Crystal record: TaWMo2 (P2/m)

The starting structure is that of WMo (Cmmm), with half of the W replaced by Ta in one ordered arrangement.

How was it computed?
The geometry is from PBE (VASP, 450 eV cutoff) under symmetry constraints. Values from the machine-learned potential PET-OMAD-S follow a separate relaxation.

Computing times, on virtual CPUs of a shared server
Method | k-points | One run
PBE (VASP) | 15×9×8 | 3.5 min on 2 CPUs
r2SCAN (VASP) | 15×9×8 | 3.6 min on 8 CPUs
PET-OMAD-S | n/a | under 1 s on 1 CPU
One run is the wall time to compute the 4-atom cell from scratch, at fixed geometry with those k-points, plus any analysis of its bands, orbitals and charges, which differs between methods.

The density of states is a broadened average over interpolated bands, and can be 20% or more from the value at the Fermi level itself. The Fermi velocity is from interpolated bands, which at times puts it 10 to 20% too low.

Where are the atoms?
The crystal is monoclinic (P2/m). Its primitive cell in fractional coordinates:
a, b, c = 2.786, 4.505, 5.315 Å; α, β, γ = 90°, 99.97°, 90°
Mo 0.7543 0 0.7482
Mo 0.2457 0 0.2518
Ta 0.5 0.5 0
W 0 0.5 0.5

What does the calculation predict?
Property | PBE | PET-OMAD-S
Formation energy (eV/atom) | −0.087 | −0.069
Volume per atom (Å³) | 16.43 | 15.93
Bulk modulus (GPa) | 255 | 249
Density of states at E_F (states/eV per atom) | 0.42 | n/a
Shear modulus (GPa) | 112 | 89
Debye temperature from elasticity (K) | 370 | 329
Highest phonon at Γ (cm⁻¹) | 234 | 238
Mean Fermi velocity (10⁵ m/s) | 7.4 | n/a

It has no band gap in PBE.

What is known of its stability?
At 0 K, PBE finds no imaginary vibration at the zone centre.